Relaxed structures: LiRuO3

Films of LiRuO3 with (001) faces were cut to different thicknesses. Each has the bulk's composition, and bare surfaces. Indices refer to the conventional cell of the ordered crystal (Pnma). The in-plane lattice was held at the bulk's, and all atoms relaxed.

LiRuO3 (Pnma), relaxed in PBEsol:
{"group": "Pnma", "cell": {"a": 5.164, "b": 7.249, "c": 4.983}, "sites": [["Li", "4c", 0.0427, 0.25, 0.4893], ["O", "4c", 0.0323, 0.75, 0.1309], ["O", "8d", 0.1827, 0.5644, 0.6761], ["Ru", "4a", 0, 0, 0]]}

The (001) surface of LiRuO3 (Pnma), 5.0 Å film, relaxed in r2SCAN:
20
Lattice="5.1778 0 0 0 7.2701 0 0 0 17.2469" pbc="T T F"
O 1.075 4.193 6.507
O 1.075 6.712 6.507
O 2.308 1.818 6.899
Li 0.13 1.818 7.174
Li 4.998 5.453 7.424
Ru 2.413 0.011 7.478
Ru 2.413 3.624 7.478
O 2.983 5.453 7.918
O 4.247 0.443 8.085
O 4.247 3.192 8.085
O 1.658 0.443 9.162
O 1.658 3.192 9.162
O 0.394 5.453 9.329
Ru 5.002 0.011 9.769
Ru 5.002 3.624 9.769
Li 2.409 5.453 9.822
Li 2.719 1.818 10.073
O 4.897 1.818 10.348
O 3.664 4.193 10.74
O 3.664 6.712 10.74

The (001) surface of LiRuO3 (Pnma), 5.0 Å film, relaxed in PBEsol:
20
Lattice="5.1641 0 0 0 7.2491 0 0 0 17.2469" pbc="T T F"
O 1.084 4.197 6.49
O 1.084 6.677 6.49
O 2.282 1.812 6.922
Li 0.142 1.812 7.179
Li 4.978 5.437 7.411
Ru 2.404 0.006 7.485
Ru 2.404 3.618 7.485
O 2.967 5.437 7.919
O 4.237 0.433 8.068
O 4.237 3.191 8.068
O 1.655 0.433 9.179
O 1.655 3.191 9.179
O 0.385 5.437 9.328
Ru 4.986 0.006 9.762
Ru 4.986 3.618 9.762
Li 2.396 5.437 9.836
Li 2.724 1.812 10.068
O 4.864 1.812 10.325
O 3.666 4.197 10.757
O 3.666 6.677 10.757

The (001) surface of LiRuO3 (Pnma), 7.5 Å film, relaxed in r2SCAN:
30
Lattice="5.1778 0 0 0 7.2701 0 0 0 19.7386" pbc="T T F"
O 2.229 4.276 5.968
O 2.229 6.629 5.968
O 2.221 1.818 6.947
Li 0.269 1.818 7.409
Ru 2.629 3.641 7.467
Ru 2.629 7.264 7.467
Li 4.906 5.453 7.727
O 4.463 0.267 7.938
O 4.463 3.368 7.938
O 3.09 5.453 8.132
O 1.697 0.403 9.008
O 1.697 3.232 9.008
O 0.473 5.453 9.497
Li 2.409 5.453 9.82
Ru 0 0 9.869
Li 2.769 1.818 9.918
Ru 0 3.635 9.869
O 4.705 1.818 10.242
O 3.481 4.038 10.73
O 3.481 6.867 10.73
O 2.087 1.818 11.607
O 0.715 3.902 11.8
O 0.715 7.003 11.8
Li 0.271 1.818 12.011
Ru 2.549 0.006 12.271
Ru 2.549 3.629 12.271
Li 4.909 5.453 12.33
O 2.956 5.453 12.791
O 2.948 0.641 13.771
O 2.948 2.994 13.771

The (001) surface of LiRuO3 (Pnma), 7.5 Å film, relaxed in PBEsol:
30
Lattice="5.1641 0 0 0 7.2491 0 0 0 19.7386" pbc="T T F"
O 2.151 4.302 5.973
O 2.151 6.571 5.973
O 2.245 1.812 6.938
Li 0.281 1.812 7.468
Ru 2.602 3.635 7.458
Ru 2.602 7.238 7.458
Li 4.898 5.437 7.706
O 4.417 0.291 7.983
O 4.417 3.334 7.983
O 3.064 5.437 8.109
O 1.678 0.408 9.02
O 1.678 3.216 9.02
O 0.468 5.437 9.454
Li 2.392 5.437 9.819
Ru 0 0 9.869
Li 2.772 1.812 9.919
Ru 0 3.625 9.869
O 4.696 1.812 10.284
O 3.486 4.033 10.718
O 3.486 6.841 10.718
O 2.1 1.812 11.63
O 0.747 3.915 11.756
O 0.747 6.959 11.756
Li 0.266 1.812 12.033
Ru 2.562 0.011 12.281
Ru 2.562 3.614 12.281
Li 4.884 5.437 12.271
O 2.919 5.437 12.801
O 3.013 0.678 13.766
O 3.013 2.947 13.766

The (001) surface of LiRuO3 (Pnma), 10.0 Å film, relaxed in r2SCAN:
40
Lattice="5.1778 0 0 0 7.2701 0 0 0 22.2303" pbc="T T F"
O 1.928 4.304 6.025
O 1.928 6.602 6.025
O 2.158 1.818 6.914
Li 0.133 1.818 7.459
Ru 2.468 3.637 7.473
Ru 2.468 7.269 7.473
Li 4.71 5.453 7.588
O 4.289 0.27 7.923
O 4.289 3.365 7.923
O 2.894 5.453 8.133
O 1.555 0.45 9.008
O 1.555 3.185 9.008
O 0.287 5.453 9.259
Ru 5.061 3.668 9.89
Li 2.234 5.453 9.897
Ru 5.061 7.237 9.89
Li 2.61 1.818 10.101
O 4.593 1.818 10.291
O 3.366 4.072 10.701
O 3.366 6.833 10.701
O 0.777 4.072 11.529
O 0.777 6.833 11.529
O 2.004 1.818 11.939
Li 0.021 1.818 12.129
Ru 2.473 3.668 12.34
Li 4.823 5.453 12.333
Ru 2.473 7.237 12.34
O 2.876 5.453 12.971
O 4.144 0.45 13.223
O 4.144 3.185 13.223
O 0.305 5.453 14.097
O 1.701 0.27 14.307
O 1.701 3.365 14.307
Li 2.121 5.453 14.642
Li 2.722 1.818 14.771
Ru 5.057 3.637 14.757
Ru 5.057 7.269 14.757
O 4.747 1.818 15.316
O 4.517 4.304 16.205
O 4.517 6.602 16.205

The (001) surface of LiRuO3 (Pnma), 10.0 Å film, relaxed in PBEsol:
40
Lattice="5.1641 0 0 0 7.2491 0 0 0 22.2303" pbc="T T F"
O 1.913 4.313 6.02
O 1.913 6.56 6.02
O 2.255 1.812 6.923
Ru 2.47 3.626 7.466
Ru 2.47 7.247 7.466
Li 0.177 1.812 7.606
Li 4.69 5.437 7.589
O 4.289 0.257 7.957
O 4.289 3.367 7.957
O 2.831 5.437 8.143
O 1.529 0.462 9.003
O 1.529 3.163 9.003
O 0.262 5.437 9.265
Ru 5.045 3.655 9.886
Li 2.216 5.437 9.925
Ru 5.045 7.219 9.886
Li 2.596 1.812 10.109
O 4.565 1.812 10.293
O 3.36 4.049 10.701
O 3.36 6.825 10.701
O 0.778 4.049 11.529
O 0.778 6.825 11.529
O 1.983 1.812 11.937
Li 0.014 1.812 12.121
Ru 2.463 3.655 12.344
Li 4.798 5.437 12.305
Ru 2.463 7.219 12.344
O 2.844 5.437 12.965
O 4.111 0.462 13.227
O 4.111 3.163 13.227
O 0.249 5.437 14.087
O 1.707 0.257 14.274
O 1.707 3.367 14.274
Li 2.759 1.812 14.624
Li 2.108 5.437 14.641
Ru 5.052 3.626 14.764
Ru 5.052 7.247 14.764
O 4.837 1.812 15.307
O 4.495 4.313 16.21
O 4.495 6.56 16.21
